Relaxed structures: Cd2HgZnTe4

In Cd2HgZnTe4, one Te atom in 16 (next to 2 Cd, 1 Hg and 1 Zn) was replaced by Se or I. All runs used one cell of 32 atoms, in which the atoms and the lattice relaxed.

Cd2HgZnTe4 (Pmm2), relaxed in PBE0 (VASP):
{"group": "Pmm2", "cell": {"a": 4.542, "b": 9.088, "c": 6.451}, "sites": [["Cd", "2g", 0, 0.2587, 0.0002], ["Hg", "1c", 0.5, 0, 0.5006], ["Te", "1a", 0, 0, 0.2411], ["Te", "1b", 0, 0.5, 0.2766], ["Te", "2h", 0.5, 0.2617, 0.7403], ["Zn", "1d", 0.5, 0.5, 0.5007]]}

Cd2HgZnTe4 (Pmm2), relaxed in LDA (CP2K):
{"group": "Pmm2", "cell": {"a": 4.478, "b": 8.963, "c": 6.365}, "sites": [["Cd", "2g", 0, 0.2599, 0.0003], ["Hg", "1c", 0.5, 0, 0.5009], ["Te", "1a", 0, 0, 0.2392], ["Te", "1b", 0, 0.5, 0.2791], ["Te", "2h", 0.5, 0.2629, 0.7399], ["Zn", "1d", 0.5, 0.5, 0.5005]]}

Se substituting for Te (next to 2 Cd, 1 Hg and 1 Zn) in Cd2HgZnTe4 (Pmm2), 1 in 16, relaxed in r2SCAN (our DFT code):
32
Lattice="-9.0643 -0.0022 -6.4396 9.0643 -0.0022 -6.4396 0 -9.0675 6.4365" pbc="T T T"
Hg -2.239 -0.014 -9.657
Te 0.012 -4.517 -8.214
Te -4.537 -0.023 -8.003
Te 0.02 -0.029 -7.951
Te 4.512 -0.029 -7.951
Cd -0.001 -6.73 -6.46
Cd -4.518 -2.368 -6.439
Cd 0.124 -2.371 -6.353
Cd 4.408 -2.371 -6.353
Te -2.269 -6.688 -4.767
Te 2.266 -6.649 -4.78
Te -6.798 -2.381 -4.765
Te -2.232 -2.387 -4.777
Te 6.764 -2.387 -4.777
Se 2.266 -2.391 -4.746
Zn 2.266 -4.421 -3.318
Hg 2.266 -0.067 -3.261
Hg 2.266 -9.037 -3.234
Zn -6.798 -4.549 -3.225
Zn -2.271 -4.525 -3.217
Zn 6.803 -4.525 -3.217
Hg -2.293 -0.011 -3.217
Te -4.544 -4.515 -1.774
Te 0.019 -4.52 -1.824
Te 4.513 -4.52 -1.824
Te 0.005 -0.021 -1.564
Cd -4.531 -6.728 -0.02
Cd 0.006 -6.705 -0.024
Cd 4.526 -6.705 -0.024
Cd -0.014 -2.366 0.001
Te -2.263 -6.685 1.673
Te 2.266 -6.712 1.669

Se substituting for Te (next to 2 Cd, 1 Hg and 1 Zn) in Cd2HgZnTe4 (Pmm2), 1 in 16, relaxed in PBEsol (our DFT code):
32
Lattice="-8.9824 -0.002 -6.3782 8.9824 -0.002 -6.3782 0 -8.9776 6.3754" pbc="T T T"
Hg -2.224 -0.011 -9.562
Te 0.012 -4.472 -8.134
Te -4.499 -0.022 -7.927
Te 0.018 -0.027 -7.878
Te 4.474 -0.027 -7.878
Cd 0.001 -6.663 -6.396
Cd -4.476 -2.343 -6.376
Cd 0.119 -2.345 -6.295
Cd 4.373 -2.345 -6.295
Te -2.249 -6.624 -4.724
Te 2.246 -6.589 -4.733
Te -6.737 -2.356 -4.722
Te -2.212 -2.359 -4.731
Se 2.246 -2.361 -4.706
Te 6.703 -2.359 -4.731
Zn 2.246 -4.378 -3.285
Hg 2.246 -8.953 -3.2
Zn -6.737 -4.506 -3.194
Zn -2.251 -4.48 -3.185
Zn 6.743 -4.48 -3.185
Hg 2.246 -0.075 -3.235
Hg -2.267 -0.009 -3.184
Te -4.503 -4.47 -1.756
Te 0.019 -4.475 -1.806
Te 4.472 -4.475 -1.806
Te 0.008 -0.02 -1.548
Cd -4.492 -6.661 -0.018
Cd 0.007 -6.638 -0.022
Cd 4.485 -6.638 -0.022
Cd -0.015 -2.341 0.002
Te 2.246 -6.651 1.652
Te -2.242 -6.622 1.654

Se substituting for Te (next to 2 Cd, 1 Hg and 1 Zn) in Cd2HgZnTe4 (Pmm2), 1 in 16, relaxed in PBE0 (VASP):
32
Lattice="-9.0524 -0.002 -6.4235 9.0524 -0.002 -6.4235 0 -9.0449 6.4207" pbc="T T T"
Hg -2.242 -0.011 -9.633
Te 0.013 -4.506 -8.181
Te -4.534 -0.022 -7.994
Te 0.017 -0.027 -7.947
Te 4.51 -0.027 -7.947
Cd 0.002 -6.722 -6.44
Cd -4.512 -2.352 -6.421
Cd 0.118 -2.353 -6.34
Cd 4.409 -2.353 -6.34
Te -2.266 -6.679 -4.757
Te 2.263 -6.644 -4.765
Te -6.789 -2.368 -4.755
Te -2.23 -2.371 -4.764
Te 6.756 -2.371 -4.764
Se 2.263 -2.373 -4.741
Zn 2.263 -4.409 -3.306
Hg 2.263 -0.072 -3.256
Hg 2.263 -9.021 -3.223
Zn -6.789 -4.541 -3.215
Zn -2.269 -4.514 -3.204
Zn 6.796 -4.514 -3.204
Hg -2.284 -0.009 -3.21
Te -4.539 -4.504 -1.758
Te 0.019 -4.509 -1.808
Te 4.507 -4.509 -1.808
Te 0.007 -0.02 -1.571
Cd -4.528 -6.72 -0.017
Cd 0.006 -6.697 -0.022
Cd 4.521 -6.697 -0.022
Cd -0.014 -2.35 0.002
Te -2.26 -6.677 1.666
Te 2.263 -6.707 1.663

Se substituting for Te (next to 2 Cd, 1 Hg and 1 Zn) in Cd2HgZnTe4 (Pmm2), 1 in 16, relaxed in HSE06 (VASP):
32
Lattice="-9.0774 -0.0001 -6.4417 9.0774 -0.0001 -6.4417 0 -9.0684 6.4416" pbc="T T T"
Hg -2.249 -0.008 -9.66
Te 0.013 -4.515 -8.202
Te -4.546 -0.02 -8.019
Te 0.016 -0.025 -7.972
Te 4.522 -0.025 -7.972
Cd 0.002 -6.736 -6.456
Cd -4.524 -2.354 -6.439
Cd 0.117 -2.355 -6.357
Cd 4.422 -2.355 -6.357
Te -2.272 -6.696 -4.769
Te 2.269 -6.661 -4.776
Te -6.808 -2.371 -4.768
Te -2.237 -2.375 -4.777
Se 2.269 -2.376 -4.754
Te 6.776 -2.375 -4.777
Zn 2.269 -4.417 -3.315
Hg 2.269 -0.07 -3.263
Hg 2.269 -9.042 -3.228
Zn -6.808 -4.55 -3.223
Zn -2.275 -4.524 -3.213
Zn 6.814 -4.524 -3.213
Hg -2.29 -0.008 -3.218
Te -4.552 -4.515 -1.761
Te 0.019 -4.519 -1.81
Te 4.52 -4.519 -1.81
Te 0.007 -0.019 -1.577
Cd -4.541 -6.736 -0.014
Cd 0.006 -6.714 -0.02
Cd 4.533 -6.714 -0.02
Cd -0.014 -2.354 0.003
Te -2.266 -6.696 1.673
Te 2.269 -6.725 1.669

Se substituting for Te (next to 2 Cd, 1 Hg and 1 Zn) in Cd2HgZnTe4 (Pmm2), 1 in 16, relaxed in LDA (CP2K):
32
Lattice="-8.9223 -0.002 -6.339 8.9223 -0.002 -6.339 0 -8.9209 6.3361" pbc="T T T"
Hg -2.211 -0.009 -9.502
Te 0.011 -4.442 -8.088
Te -4.476 -0.02 -7.88
Te 0.018 -0.025 -7.828
Te 4.443 -0.025 -7.828
Cd 0.001 -6.619 -6.357
Cd -4.445 -2.326 -6.337
Cd 0.117 -2.33 -6.257
Cd 4.344 -2.33 -6.257
Te -2.234 -6.577 -4.692
Te 2.231 -6.543 -4.7
Se 2.231 -2.358 -4.678
Te -6.692 -2.348 -4.69
Te -2.197 -2.345 -4.699
Te 6.658 -2.345 -4.699
Zn 2.231 -4.353 -3.257
Hg 2.231 -8.899 -3.185
Zn -6.692 -4.48 -3.17
Zn -2.236 -4.451 -3.163
Zn 6.697 -4.451 -3.163
Hg 2.231 -0.093 -3.235
Hg -2.25 -0.007 -3.163
Te 0.019 -4.445 -1.798
Te 4.443 -4.445 -1.798
Te -4.472 -4.44 -1.749
Te 0.015 -0.018 -1.541
Cd -4.462 -6.617 -0.018
Cd 0.008 -6.593 -0.021
Cd 4.453 -6.593 -0.021
Cd -0.016 -2.324 0.002
Te -2.227 -6.575 1.647
Te 2.231 -6.609 1.648

I substituting for Te (next to 2 Cd, 1 Hg and 1 Zn) in Cd2HgZnTe4 (Pmm2), 1 in 16, relaxed in r2SCAN (our DFT code):
32
Lattice="-9.1104 -0.0049 -6.4924 9.1104 -0.0049 -6.4924 0 -9.2314 6.4854" pbc="T T T"
Hg 2.278 -0.016 -9.67
Te 0.017 -4.661 -8.309
Te -4.428 -0.028 -8.015
Cd -0.136 -2.419 -6.62
Cd 4.691 -2.419 -6.62
Cd -0.017 -6.867 -6.5
Cd -4.582 -2.419 -6.49
Te 2.278 -6.866 -4.829
Te -2.279 -6.755 -4.819
Te -2.283 -2.499 -4.812
I 2.278 -2.473 -4.807
Te 6.838 -2.499 -4.812
Te -6.833 -2.402 -4.787
Hg -2.224 -9.237 -3.437
Zn -6.833 -4.587 -3.301
Zn 2.278 -4.805 -3.198
Zn -2.276 -4.635 -3.238
Zn 6.831 -4.635 -3.238
Te -4.572 -4.656 -1.817
Te 0.009 -4.626 -1.801
Te 4.546 -4.626 -1.801
Te -0.035 -9.23 -1.54
Te 4.59 -9.23 -1.54
Te -0.127 -0.023 -1.523
Cd -4.539 -6.862 -0.008
Cd -0.013 -6.847 -0.012
Cd 4.568 -6.847 -0.012
Cd 0.027 -2.414 0.003
Te -2.276 -6.75 1.673
Te 2.278 -6.759 1.665
Hg -2.331 -9.232 3.055
Hg 2.278 -8.772 3.657

I substituting for Te (next to 2 Cd, 1 Hg and 1 Zn) in Cd2HgZnTe4 (Pmm2), 1 in 16, relaxed in PBEsol (our DFT code):
32
Lattice="-9.0231 0.0018 -6.4339 9.0231 0.0018 -6.4339 0 -9.1228 6.4366" pbc="T T T"
Te 0.011 -4.594 -8.225
Te -4.432 -0.032 -7.949
Cd -0.132 -2.377 -6.542
Cd 4.644 -2.377 -6.542
Cd -0.025 -6.777 -6.444
Cd -4.521 -2.395 -6.427
Te 2.256 -6.751 -4.798
Te -2.256 -6.714 -4.756
Te -6.767 -2.383 -4.758
Te -2.261 -2.417 -4.744
I 2.256 -2.409 -4.742
Te 6.773 -2.417 -4.744
Hg -2.21 -9.112 -3.273
Hg 2.256 -9.117 -3.241
Zn 2.256 -4.713 -3.161
Zn -2.26 -4.574 -3.221
Zn 6.771 -4.574 -3.221
Zn -6.767 -4.526 -3.242
Te -4.522 -4.596 -1.792
Te -0.004 -4.568 -1.786
Te 4.516 -4.568 -1.786
Te 0.015 -9.115 -1.529
Te 4.496 -9.115 -1.529
Te -0.08 -0.034 -1.515
Cd -4.487 -6.779 -0.01
Cd -0.027 -6.759 -0.014
Cd 4.538 -6.759 -0.014
Cd 0.009 -2.397 0.007
Te 2.256 -6.657 1.63
Te -2.255 -6.716 1.678
Hg -2.302 -9.113 3.16
Hg 2.256 -8.715 3.504

I substituting for Te (next to 2 Cd, 1 Hg and 1 Zn) in Cd2HgZnTe4 (Pmm2), 1 in 16, relaxed in HSE06 (VASP):
32
Lattice="-9.1331 -0.0023 -6.4996 9.1331 -0.0023 -6.4996 0 -9.233 6.4964" pbc="T T T"
Hg 2.283 -0.017 -9.708
Te 0.01 -4.657 -8.307
Te -4.466 -0.022 -8.033
Cd -0.146 -2.407 -6.627
Cd 4.712 -2.407 -6.627
Cd -0.019 -6.865 -6.5
Cd -4.589 -2.41 -6.493
Te 2.283 -6.869 -4.834
Te -2.285 -6.781 -4.822
Te -2.289 -2.466 -4.814
I 2.283 -2.482 -4.826
Te 6.856 -2.466 -4.814
Te -6.85 -2.399 -4.799
Hg -2.242 -9.23 -3.384
Zn -6.85 -4.582 -3.288
Zn -2.281 -4.632 -3.257
Zn 6.848 -4.632 -3.257
Zn 2.283 -4.805 -3.185
Te -4.576 -4.654 -1.808
Te 0.002 -4.625 -1.791
Te 4.565 -4.625 -1.791
Te -0.018 -9.229 -1.555
Te 4.585 -9.229 -1.555
Te -0.1 -0.02 -1.534
Cd -4.548 -6.863 0
Cd -0.018 -6.854 -0.009
Cd 4.585 -6.854 -0.009
Cd 0.022 -2.408 0.006
Te -2.281 -6.778 1.678
Te 2.283 -6.759 1.659
Hg -2.324 -9.227 3.116
Hg 2.283 -8.784 3.615

I substituting for Te (next to 2 Cd, 1 Hg and 1 Zn) in Cd2HgZnTe4 (Pmm2), 1 in 16, relaxed in LDA (CP2K):
32
Lattice="-8.9677 0.0031 -6.3981 8.9677 0.0031 -6.3981 0 -9.0614 6.4026" pbc="T T T"
Te 0.011 -4.56 -8.184
Te -4.41 -0.032 -7.906
Cd -0.132 -2.358 -6.503
Cd 4.615 -2.358 -6.503
Cd -0.024 -6.727 -6.408
Cd -4.491 -2.38 -6.388
Te 2.242 -6.69 -4.769
Te -2.242 -6.667 -4.726
Te -6.726 -2.371 -4.729
Te -2.247 -2.402 -4.711
I 2.242 -2.374 -4.701
Te 6.731 -2.402 -4.711
Hg -2.199 -9.049 -3.247
Hg 2.242 -9.048 -3.232
Zn -6.726 -4.498 -3.22
Zn -2.247 -4.543 -3.2
Zn 6.731 -4.543 -3.2
Zn 2.242 -4.671 -3.136
Te -4.495 -4.563 -1.786
Te -0.007 -4.535 -1.78
Te 4.49 -4.535 -1.78
Te 0.019 -9.049 -1.522
Te 4.464 -9.049 -1.522
Te -0.074 -0.035 -1.507
Cd -4.46 -6.73 -0.01
Cd -0.025 -6.708 -0.01
Cd 4.509 -6.708 -0.01
Cd 0.007 -2.383 0.01
Te 2.242 -6.612 1.625
Te -2.242 -6.67 1.672
Hg -2.285 -9.052 3.151
Hg 2.242 -8.704 3.448
